Relaxed structures: Mg2CdZn2O5

In Mg2CdZn2O5, one Cd atom in 4 was replaced by Ga or In. All runs used one cell of 40 atoms, in which the atoms and the lattice relaxed.

Mg2CdZn2O5 (C2), relaxed in r2SCAN+rVV10:
{"group": "C2", "cell": {"a": 10.347, "b": 4.654, "c": 7.319, "beta": 134.97}, "sites": [["Cd", "2a", 0, 0.0035, 0], ["Mg", "4c", 0.0978, 0.4998, 0.4021], ["O", "2b", 0, 0.2524, 0.5], ["O", "4c", 0.1095, 0.7242, 0.8953], ["O", "4c", 0.216, 0.2737, 0.3279], ["Zn", "4c", 0.1944, 0.9994, 0.7924]]}

Mg2CdZn2O5 (C2), relaxed in HSE06:
{"group": "C2", "cell": {"a": 10.399, "b": 4.671, "c": 7.351, "beta": 134.93}, "sites": [["Cd", "2a", 0, 0.9969, 0], ["Mg", "4c", 0.098, 0.5, 0.7938], ["O", "2b", 0, 0.747, 0.5], ["O", "4c", 0.1085, 0.2745, 0.3221], ["O", "4c", 0.2149, 0.7277, 0.1032], ["Zn", "4c", 0.1949, 0.0009, 0.5971]]}

Ga substituting for Cd in Mg2CdZn2O5 (C2), 1 in 4, relaxed in r2SCAN:
{"group": "C2", "cell": {"a": 14.645, "b": 9.284, "c": 10.353, "beta": 134.98}, "sites": [["Cd", "2a", 0, 0.0015, 0], ["Cd", "2a", 0, 0.5019, 0], ["Cd", "2b", 0, 0.7524, 0.5], ["Ga", "2b", 0, 0.2506, 0.5], ["Mg", "4c", 0.1971, 0.4949, 0.801], ["Mg", "4c", 0.2, 0.0057, 0.8021], ["Mg", "4c", 0.2023, 0.2485, 0.3014], ["Mg", "4c", 0.2034, 0.7482, 0.309], ["O", "4c", 0.0464, 0.1319, 0.6869], ["O", "4c", 0.0513, 0.6104, 0.7133], ["O", "4c", 0.0525, 0.3573, 0.2137], ["O", "4c", 0.0575, 0.8665, 0.2223], ["O", "4c", 0.1424, 0.3667, 0.5973], ["O", "4c", 0.1633, 0.6409, 0.1115], ["O", "4c", 0.1647, 0.8893, 0.6143], ["O", "4c", 0.1673, 0.1322, 0.111], ["O", "4c", 0.2461, 0.8792, 0.9941], ["O", "4c", 0.2477, 0.6236, 0.5021], ["Zn", "4c", 0.0998, 0.7508, 0.8974], ["Zn", "4c", 0.1011, 0.4955, 0.3982], ["Zn", "4c", 0.1047, 0.0032, 0.4065], ["Zn", "4c", 0.1065, 0.2518, 0.9048]]}

Ga substituting for Cd in Mg2CdZn2O5 (C2), 1 in 4, relaxed in PBEsol:
{"group": "C2", "cell": {"a": 14.636, "b": 9.279, "c": 10.346, "beta": 134.9}, "sites": [["Cd", "2a", 0, 0.0012, 0], ["Cd", "2a", 0, 0.5017, 0], ["Cd", "2b", 0, 0.2525, 0.5], ["Ga", "2b", 0, 0.7507, 0.5], ["Mg", "4c", 0.0989, 0.2484, 0.8971], ["Mg", "4c", 0.1023, 0.5052, 0.4023], ["Mg", "4c", 0.1037, 0.9949, 0.4065], ["Mg", "4c", 0.1057, 0.748, 0.9029], ["O", "4c", 0.0456, 0.8671, 0.6883], ["O", "4c", 0.0508, 0.3889, 0.7147], ["O", "4c", 0.052, 0.6404, 0.2144], ["O", "4c", 0.0567, 0.1322, 0.2228], ["O", "4c", 0.1411, 0.6319, 0.595], ["O", "4c", 0.1611, 0.3585, 0.1091], ["O", "4c", 0.1616, 0.1114, 0.6106], ["O", "4c", 0.1647, 0.8673, 0.1081], ["O", "4c", 0.2454, 0.1229, 0.9932], ["O", "4c", 0.2482, 0.3782, 0.502], ["Zn", "4c", 0.1982, 0.5032, 0.8028], ["Zn", "4c", 0.202, 0.2519, 0.3082], ["Zn", "4c", 0.2023, 0.7507, 0.3022], ["Zn", "4c", 0.2027, 0.9958, 0.8037]]}

Ga substituting for Cd in Mg2CdZn2O5 (C2), 1 in 4, relaxed in r2SCAN+rVV10:
{"group": "C2", "cell": {"a": 14.602, "b": 9.259, "c": 10.322, "beta": 134.96}, "sites": [["Cd", "2a", 0, 0.0015, 0], ["Cd", "2a", 0, 0.5018, 0], ["Cd", "2b", 0, 0.7525, 0.5], ["Ga", "2b", 0, 0.2507, 0.5], ["Mg", "4c", 0.1971, 0.4947, 0.8008], ["Mg", "4c", 0.2001, 0.0058, 0.8023], ["Mg", "4c", 0.2024, 0.2486, 0.3014], ["Mg", "4c", 0.2034, 0.7483, 0.3091], ["O", "4c", 0.0465, 0.1319, 0.6871], ["O", "4c", 0.0513, 0.6102, 0.7132], ["O", "4c", 0.0525, 0.3571, 0.2137], ["O", "4c", 0.0575, 0.8665, 0.2223], ["O", "4c", 0.1425, 0.3668, 0.5973], ["O", "4c", 0.1633, 0.641, 0.1115], ["O", "4c", 0.1647, 0.8895, 0.6143], ["O", "4c", 0.1674, 0.1322, 0.1111], ["O", "4c", 0.246, 0.8792, 0.9941], ["O", "4c", 0.2478, 0.6237, 0.5022], ["Zn", "4c", 0.0997, 0.7508, 0.8972], ["Zn", "4c", 0.1014, 0.4954, 0.3984], ["Zn", "4c", 0.1045, 0.0035, 0.4062], ["Zn", "4c", 0.1067, 0.2517, 0.9048]]}

Ga substituting for Cd in Mg2CdZn2O5 (C2), 1 in 4, relaxed in HSE06:
{"group": "C2", "cell": {"a": 14.681, "b": 9.289, "c": 10.382, "beta": 134.97}, "sites": [["Cd", "2a", 0, 0.0014, 0], ["Cd", "2a", 0, 0.5019, 0], ["Cd", "2b", 0, 0.752, 0.5], ["Ga", "2b", 0, 0.2504, 0.5], ["Mg", "4c", 0.1974, 0.4952, 0.8014], ["Mg", "4c", 0.2001, 0.0055, 0.8016], ["Mg", "4c", 0.2022, 0.2486, 0.3013], ["Mg", "4c", 0.2033, 0.7482, 0.3085], ["O", "4c", 0.0465, 0.1319, 0.6865], ["O", "4c", 0.0517, 0.611, 0.7129], ["O", "4c", 0.0526, 0.3582, 0.2131], ["O", "4c", 0.0574, 0.8668, 0.2213], ["O", "4c", 0.1422, 0.3665, 0.5975], ["O", "4c", 0.1629, 0.6401, 0.1114], ["O", "4c", 0.1641, 0.8883, 0.6139], ["O", "4c", 0.1666, 0.1318, 0.1108], ["O", "4c", 0.2462, 0.8796, 0.9941], ["O", "4c", 0.2476, 0.624, 0.5018], ["Zn", "4c", 0.1, 0.7508, 0.8978], ["Zn", "4c", 0.1007, 0.4958, 0.3981], ["Zn", "4c", 0.1053, 0.0027, 0.407], ["Zn", "4c", 0.1063, 0.252, 0.9047]]}

In substituting for Cd in Mg2CdZn2O5 (C2), 1 in 4, relaxed in r2SCAN:
{"group": "C2", "cell": {"a": 14.701, "b": 9.341, "c": 10.39, "beta": 134.87}, "sites": [["Cd", "2a", 0, 0.0019, 0], ["Cd", "2a", 0, 0.5014, 0], ["Cd", "2b", 0, 0.7521, 0.5], ["In", "2b", 0, 0.251, 0.5], ["Mg", "4c", 0.1995, 0.7488, 0.3038], ["Mg", "4c", 0.2009, 0.5, 0.805], ["Mg", "4c", 0.2013, 0.2497, 0.3036], ["Mg", "4c", 0.2022, 0, 0.8051], ["O", "4c", 0.0508, 0.1183, 0.7055], ["O", "4c", 0.0523, 0.6113, 0.7141], ["O", "4c", 0.0525, 0.3604, 0.2149], ["O", "4c", 0.0534, 0.8637, 0.2164], ["O", "4c", 0.1571, 0.38, 0.6074], ["O", "4c", 0.1641, 0.6378, 0.1122], ["O", "4c", 0.1645, 0.8876, 0.6129], ["O", "4c", 0.165, 0.1358, 0.112], ["O", "4c", 0.2488, 0.8771, 0.9988], ["O", "4c", 0.2494, 0.6256, 0.5006], ["Zn", "4c", 0.1025, 0.5005, 0.3986], ["Zn", "4c", 0.1028, 0.7496, 0.9009], ["Zn", "4c", 0.1052, 0.2515, 0.9055], ["Zn", "4c", 0.1053, 0.999, 0.4041]]}

In substituting for Cd in Mg2CdZn2O5 (C2), 1 in 4, relaxed in PBEsol:
{"group": "C2", "cell": {"a": 14.71, "b": 9.332, "c": 10.4, "beta": 134.94}, "sites": [["Cd", "2a", 0, 0.0018, 0], ["Cd", "2a", 0, 0.5012, 0], ["Cd", "2b", 0, 0.2521, 0.5], ["In", "2b", 0, 0.7509, 0.5], ["Mg", "4c", 0.1022, 0.2495, 0.9012], ["Mg", "4c", 0.103, 0.4995, 0.4009], ["Mg", "4c", 0.104, 0, 0.4032], ["Mg", "4c", 0.1042, 0.7485, 0.9052], ["O", "4c", 0.0502, 0.8801, 0.7071], ["O", "4c", 0.0519, 0.3873, 0.7156], ["O", "4c", 0.0523, 0.6374, 0.2156], ["O", "4c", 0.0533, 0.1357, 0.2173], ["O", "4c", 0.155, 0.6187, 0.6045], ["O", "4c", 0.1615, 0.1123, 0.6096], ["O", "4c", 0.1623, 0.3615, 0.1102], ["O", "4c", 0.1628, 0.8647, 0.1101], ["O", "4c", 0.2488, 0.1249, 0.9982], ["O", "4c", 0.2498, 0.8763, 0.4987], ["Zn", "4c", 0.1998, 0.2516, 0.3048], ["Zn", "4c", 0.2012, 0.499, 0.8064], ["Zn", "4c", 0.2018, 0.7496, 0.3045], ["Zn", "4c", 0.2038, 0.0006, 0.8062]]}

In substituting for Cd in Mg2CdZn2O5 (C2), 1 in 4, relaxed in r2SCAN+rVV10:
{"group": "C2", "cell": {"a": 14.656, "b": 9.316, "c": 10.357, "beta": 134.84}, "sites": [["Cd", "2a", 0, 0.002, 0], ["Cd", "2a", 0, 0.5014, 0], ["Cd", "2b", 0, 0.7522, 0.5], ["In", "2b", 0, 0.2511, 0.5], ["Mg", "4c", 0.1995, 0.7488, 0.3037], ["Mg", "4c", 0.2009, 0.4999, 0.8049], ["Mg", "4c", 0.2014, 0.2497, 0.3036], ["Mg", "4c", 0.2022, 0, 0.8053], ["O", "4c", 0.0509, 0.1182, 0.7057], ["O", "4c", 0.0523, 0.6111, 0.714], ["O", "4c", 0.0525, 0.3603, 0.2149], ["O", "4c", 0.0533, 0.8637, 0.2163], ["O", "4c", 0.1573, 0.3801, 0.6075], ["O", "4c", 0.1642, 0.6379, 0.1122], ["O", "4c", 0.1645, 0.8877, 0.6129], ["O", "4c", 0.165, 0.1358, 0.1121], ["O", "4c", 0.2488, 0.8771, 0.9989], ["O", "4c", 0.2495, 0.6257, 0.5007], ["Zn", "4c", 0.1027, 0.5005, 0.3987], ["Zn", "4c", 0.1028, 0.7495, 0.9008], ["Zn", "4c", 0.1052, 0.9991, 0.4039], ["Zn", "4c", 0.1053, 0.2514, 0.9055]]}
